Relaxed structures: GaHg

Films of GaHg with (001) faces were cut to different thicknesses. Each has the bulk's composition, and bare surfaces. The in-plane lattice was held at the bulk's, and all atoms relaxed.

The (001) surface of GaHg (P213), 5.7 Å film, relaxed in PBE (VASP):
8
Lattice="5.7088 0 0 0 5.7088 0 0 0 16.9325" pbc="T T F"
Hg 1.413 2.25 6.872
Hg 4.295 5.107 6.867
Ga 4.266 2.224 7.21
Ga 1.443 5.075 7.209
Ga 1.411 0.631 9.722
Ga 4.297 3.488 9.724
Hg 4.268 0.605 10.061
Hg 1.441 3.457 10.065

The (001) surface of GaHg (P213), 8.6 Å film, relaxed in PBE (VASP):
12
Lattice="5.7088 0 0 0 5.7088 0 0 0 19.7869" pbc="T T F"
Hg 1.644 2.454 6.669
Hg 4.061 5.338 6.672
Ga 4.519 2.499 7.251
Ga 1.187 5.321 7.254
Hg 1.735 2.689 9.891
Ga 4.621 2.698 9.893
Hg 3.974 5.543 9.896
Ga 1.087 5.553 9.894
Ga 4.522 2.467 12.533
Ga 1.19 5.353 12.536
Hg 1.648 2.484 13.115
Hg 4.065 5.308 13.118

The (001) surface of GaHg (P213), 11.4 Å film, relaxed in PBE (VASP):
16
Lattice="5.7088 0 0 0 5.7088 0 0 0 22.6412" pbc="T T F"
Hg 1.434 2.184 6.616
Hg 4.332 5.14 6.648
Ga 4.285 2.317 7.166
Ga 1.477 5.068 7.504
Hg 1.399 2.851 9.726
Ga 4.252 2.796 9.811
Hg 4.257 5.64 9.763
Ga 1.398 0.039 10.205
Ga 4.252 2.815 12.437
Ga 1.397 0.059 12.831
Hg 4.254 0.003 12.916
Hg 1.402 2.924 12.879
Ga 4.332 3.496 15.138
Ga 1.431 0.537 15.475
Hg 4.289 0.671 16.025
Hg 1.478 3.423 15.993
